Computed properties of TaWMo2Te8 (P3m1)

TaWMo2Te8 was derived from TaWMo2Se8 (P3m1; itself made from MoSe2 by substitution) by replacing Se by Te.

We optimised the atoms and lattice with plane-wave rev-vdW-DF2 in VASP, keeping the symmetry. We then ran r2SCAN (GPAW) on the result.

Computing times, on virtual CPUs of a shared server
Method | k-points | One run
rev-vdW-DF2 (VASP) | 10×10×1 | not given
r2SCAN (GPAW) | 10×10×1 | 13 min on 6 CPUs
One run is the wall time to compute the 12-atom cell from scratch, at fixed geometry with those k-points, plus any analysis of its bands, orbitals and charges, which differs between methods.

The density of states is a broadened average over interpolated bands, and can be 20% or more from the value at the Fermi level itself.

The crystal is trigonal (P3m1). Its primitive cell in extended XYZ format, in Å:
12
Lattice="3.5692 0 0 -1.7846 3.091 0 0 0 28.0205" pbc="T T T"
Te 0 2.061 12.319
Te 1.785 1.03 5.322
Te 0 2.061 8.714
Te 1.785 1.03 1.702
Te 0 2.061 26.382
Te 1.785 1.03 19.309
Te 0 2.061 22.631
Te 1.785 1.03 15.704
Mo 1.785 1.03 10.517
Mo 0 2.061 17.507
Ta 1.785 1.03 24.505
W 0 2.061 3.512

Method | Formation energy (eV/atom) | Volume per atom (Å³) | Density of states within 0.4 eV of E_F (states/eV per atom)
rev-vdW-DF2 | −0.212 | 25.76 | 0.27
r2SCAN | n/a | n/a | 0.23

It has no band gap in rev-vdW-DF2, and the states at the Fermi level are mainly Ta d and Te p.